Relaxed structures: ScTlTe2

In ScTlTe2, one Te atom in 14 was replaced by As, Br or Sb. All runs used one cell of 28 atoms, in which the atoms and the lattice relaxed.

ScTlTe2 (R-3m), relaxed in r2SCAN:
{"group": "R-3m", "cell": {"a": 4.259, "c": 24.331}, "sites": [["Sc", "3b", 0, 0, 0.5], ["Te", "6c", 0, 0, 0.2341], ["Tl", "3a", 0, 0, 0]]}

ScTlTe2 (R-3m), relaxed in PBEsol:
{"group": "R-3m", "cell": {"a": 4.176, "c": 23.885}, "sites": [["Sc", "3b", 0, 0, 0.5], ["Te", "6c", 0, 0, 0.2356], ["Tl", "3a", 0, 0, 0]]}

ScTlTe2 (R-3m), relaxed in HSE06:
{"group": "R-3m", "cell": {"a": 4.254, "c": 24.365}, "sites": [["Sc", "3b", 0, 0, 0.5], ["Te", "6c", 0, 0, 0.2337], ["Tl", "3a", 0, 0, 0]]}

As substituting for Te in ScTlTe2 (R-3m), 1 in 14, relaxed in r2SCAN:
{"group": "R3", "cell": {"a": 11.25, "c": 23.826}, "sites": [["As", "3a", 0, 0, 0.2302], ["Sc", "3a", 0, 0, 0.4994], ["Sc", "9b", 0.0432, 0.8194, 0.1701], ["Sc", "9b", 0.1426, 0.4261, 0.5004], ["Te", "3a", 0, 0, 0.7661], ["Te", "9b", 0.0437, 0.8052, 0.4336], ["Te", "9b", 0.0492, 0.8107, 0.9024], ["Te", "9b", 0.1397, 0.4278, 0.7652], ["Te", "9b", 0.1435, 0.4289, 0.2356], ["Tl", "3a", 0, 0, 0.0017], ["Tl", "9b", 0.0496, 0.8093, 0.6682], ["Tl", "9b", 0.1576, 0.4499, 0.992]]}

As substituting for Te in ScTlTe2 (R-3m), 1 in 14, relaxed in PBEsol:
{"group": "R3", "cell": {"a": 11.037, "c": 23.395}, "sites": [["As", "3a", 0, 0, 0.2322], ["Sc", "3a", 0, 0, 0.4991], ["Sc", "9b", 0.0428, 0.8192, 0.1702], ["Sc", "9b", 0.1427, 0.4263, 0.5003], ["Te", "3a", 0, 0, 0.7644], ["Te", "9b", 0.0429, 0.8041, 0.432], ["Te", "9b", 0.0489, 0.8108, 0.9037], ["Te", "9b", 0.139, 0.4278, 0.7636], ["Te", "9b", 0.144, 0.4292, 0.2367], ["Tl", "3a", 0, 0, 0.0018], ["Tl", "9b", 0.0496, 0.8096, 0.6678], ["Tl", "9b", 0.1565, 0.4491, 0.9932]]}

As substituting for Te in ScTlTe2 (R-3m), 1 in 14, relaxed in HSE06:
{"group": "R3", "cell": {"a": 11.228, "c": 23.867}, "sites": [["As", "3a", 0, 0, 0.2303], ["Sc", "3a", 0, 0, 0.4993], ["Sc", "9b", 0.0434, 0.8188, 0.1701], ["Sc", "9b", 0.1426, 0.4261, 0.5003], ["Te", "3a", 0, 0, 0.7665], ["Te", "9b", 0.0434, 0.8049, 0.4339], ["Te", "9b", 0.0492, 0.811, 0.902], ["Te", "9b", 0.1401, 0.4281, 0.7658], ["Te", "9b", 0.1436, 0.429, 0.2352], ["Tl", "3a", 0, 0, 0.0018], ["Tl", "9b", 0.0501, 0.8094, 0.6684], ["Tl", "9b", 0.1573, 0.4496, 0.9917]]}

Br substituting for Te in ScTlTe2 (R-3m), 1 in 14, relaxed in r2SCAN:
{"group": "R3", "cell": {"a": 11.194, "c": 24.501}, "sites": [["Br", "3a", 0, 0, 0.7768], ["Sc", "3a", 0, 0, 0.4975], ["Sc", "9b", 0.0465, 0.237, 0.1654], ["Sc", "9b", 0.1381, 0.715, 0.5027], ["Te", "3a", 0, 0, 0.233], ["Te", "9b", 0.0455, 0.2386, 0.9021], ["Te", "9b", 0.0518, 0.2433, 0.4316], ["Te", "9b", 0.1406, 0.7167, 0.765], ["Te", "9b", 0.1445, 0.7157, 0.2335], ["Tl", "3a", 0, 0, 0.0015], ["Tl", "9b", 0.0492, 0.2384, 0.6636], ["Tl", "9b", 0.145, 0.7143, 0.9999]]}

Br substituting for Te in ScTlTe2 (R-3m), 1 in 14, relaxed in PBEsol:
{"group": "R3", "cell": {"a": 10.962, "c": 24.096}, "sites": [["Br", "3a", 0, 0, 0.7763], ["Sc", "3a", 0, 0, 0.4973], ["Sc", "9b", 0.0463, 0.2369, 0.1653], ["Sc", "9b", 0.1389, 0.7146, 0.5026], ["Te", "3a", 0, 0, 0.2345], ["Te", "9b", 0.0455, 0.2391, 0.9038], ["Te", "9b", 0.052, 0.2438, 0.43], ["Te", "9b", 0.1405, 0.7167, 0.7634], ["Te", "9b", 0.1446, 0.7159, 0.2346], ["Tl", "3a", 0, 0, 0.0014], ["Tl", "9b", 0.0489, 0.2363, 0.6641], ["Tl", "9b", 0.1449, 0.7141, 0.9997]]}

Sb substituting for Te in ScTlTe2 (R-3m), 1 in 14, relaxed in r2SCAN:
{"group": "R3", "cell": {"a": 11.298, "c": 23.943}, "sites": [["Sb", "3a", 0, 0, 0.2362], ["Sc", "3a", 0, 0, 0.4995], ["Sc", "9b", 0.0467, 0.8105, 0.1683], ["Sc", "9b", 0.1426, 0.4275, 0.4999], ["Te", "3a", 0, 0, 0.7654], ["Te", "9b", 0.0471, 0.8108, 0.9015], ["Te", "9b", 0.0475, 0.8095, 0.4323], ["Te", "9b", 0.1426, 0.4293, 0.7664], ["Te", "9b", 0.1432, 0.4304, 0.2349], ["Tl", "3a", 0, 0, 0.0016], ["Tl", "9b", 0.0498, 0.8093, 0.6676], ["Tl", "9b", 0.1503, 0.4387, 0.9949]]}

Sb substituting for Te in ScTlTe2 (R-3m), 1 in 14, relaxed in PBEsol:
{"group": "R3", "cell": {"a": 11.077, "c": 23.518}, "sites": [["Sb", "3a", 0, 0, 0.7622], ["Sc", "3a", 0, 0, 0.5005], ["Sc", "9b", 0.0487, 0.2391, 0.1668], ["Sc", "9b", 0.1443, 0.7131, 0.4985], ["Te", "3a", 0, 0, 0.2361], ["Te", "9b", 0.0462, 0.2364, 0.4305], ["Te", "9b", 0.0464, 0.2377, 0.902], ["Te", "9b", 0.1423, 0.7136, 0.2359], ["Te", "9b", 0.1442, 0.7139, 0.7638], ["Tl", "3a", 0, 0, 0.9986], ["Tl", "9b", 0.045, 0.2293, 0.6706], ["Tl", "9b", 0.1426, 0.716, 0.9994]]}

Sb substituting for Te in ScTlTe2 (R-3m), 1 in 14, relaxed in HSE06:
{"group": "R3", "cell": {"a": 11.274, "c": 23.997}, "sites": [["Sb", "3a", 0, 0, 0.7645], ["Sc", "3a", 0, 0, 0.5004], ["Sc", "9b", 0.0482, 0.2391, 0.1667], ["Sc", "9b", 0.1429, 0.7136, 0.4985], ["Te", "3a", 0, 0, 0.234], ["Te", "9b", 0.0461, 0.2362, 0.4321], ["Te", "9b", 0.0464, 0.237, 0.8997], ["Te", "9b", 0.143, 0.7143, 0.234], ["Te", "9b", 0.1442, 0.7138, 0.7656], ["Tl", "3a", 0, 0, 0.9983], ["Tl", "9b", 0.0447, 0.2273, 0.6722], ["Tl", "9b", 0.143, 0.7171, 0.9989]]}
